Relaxed structures: ZnO

In ZnO, every Zn atom was replaced by Be or Mg. Each began in the structure of ZnO, and the atoms and the lattice relaxed within its symmetry.

ZnO (P63mc), relaxed in RPBE (VASP):
{"group": "P6_3mc", "cell": {"a": 3.326, "c": 5.367}, "sites": [["O", "2b", "1/3", "2/3", 0.3797], ["Zn", "2b", "1/3", "2/3", 0.0006]]}

ZnO (P63mc), relaxed in rSCAN (VASP):
{"group": "P6_3mc", "cell": {"a": 3.238, "c": 5.22}, "sites": [["O", "2b", "1/3", "2/3", 0.38], ["Zn", "2b", "1/3", "2/3", 0.0003]]}

BeO (P63mc), relaxed in RPBE (VASP):
{"group": "P6_3mc", "cell": {"a": 2.735, "c": 4.441}, "sites": [["Be", "2b", "1/3", "2/3", 0.0012], ["O", "2b", "1/3", "2/3", 0.3791]]}

BeO (P63mc), relaxed in rSCAN (VASP):
{"group": "P6_3mc", "cell": {"a": 2.687, "c": 4.365}, "sites": [["Be", "2b", "1/3", "2/3", 0.0013], ["O", "2b", "1/3", "2/3", 0.3791]]}

MgO (P63mc), relaxed in RPBE (VASP):
{"group": "P6_3mc", "cell": {"a": 3.338, "c": 5.182}, "sites": [["Mg", "2b", "1/3", "2/3", 0.9949], ["O", "2b", "1/3", "2/3", 0.3854]]}

MgO (P63mc), relaxed in rSCAN (VASP):
{"group": "P6_3mc", "cell": {"a": 3.278, "c": 5.017}, "sites": [["Mg", "2b", "1/3", "2/3", 0.9928], ["O", "2b", "1/3", "2/3", 0.3876]]}

MgO (P63mc), held on the lattice of ZnO, relaxed in RPBE (VASP):
{"group": "P6_3mc", "cell": {"a": 3.326, "c": 5.367}, "sites": [["Mg", "2b", "1/3", "2/3", 0.9995], ["O", "2b", "1/3", "2/3", 0.3808]]}

MgO (P63mc), held on the lattice of ZnO, relaxed in rSCAN (VASP):
{"group": "P6_3mc", "cell": {"a": 3.239, "c": 5.217}, "sites": [["Mg", "2b", "1/3", "2/3", 0.9993], ["O", "2b", "1/3", "2/3", 0.381]]}
